Relaxed structures: MoS2

In a sheet of MoS2, one Mo atom in 12 was replaced by Nb or Sb. All runs used one cell of 36 atoms, in which the atoms and the in-plane lattice relaxed.

Nb substituting for Mo in a sheet of MoS2, 1 in 12, spin-polarized, relaxed in PBE:
36
Lattice="0 11.0978 0 -9.611 -5.5489 0 0 0 16.1317" pbc="T T F"
S -6.414 -1.854 6.514
S -3.216 -1.857 6.51
S -8.009 0.939 6.51
S -4.818 0.918 6.51
S -1.64 0.903 6.496
S -6.395 3.692 6.51
S -3.197 3.695 6.514
S 0 3.743 6.496
S -7.971 6.452 6.496
S -4.793 6.467 6.51
S -1.602 6.488 6.51
S 0 9.256 6.514
Mo -8.007 -0.903 8.066
Mo -4.816 -0.931 8.066
Mo -6.407 1.85 8.066
Mo -3.223 1.841 8.066
Nb 0 1.85 8.066
Mo -7.992 4.612 8.066
Mo -4.795 4.618 8.066
Mo -1.604 4.645 8.066
Mo -6.388 7.39 8.066
Mo -3.204 7.399 8.066
Mo 0 7.41 8.066
Mo -1.619 10.16 8.066
S -6.414 -1.854 9.618
S -3.216 -1.857 9.622
S -8.009 0.939 9.622
S -4.818 0.918 9.622
S -1.64 0.903 9.636
S -6.395 3.692 9.622
S -3.197 3.695 9.618
S 0 3.743 9.636
S -7.971 6.452 9.636
S -4.793 6.467 9.622
S -1.602 6.488 9.622
S 0 9.256 9.618
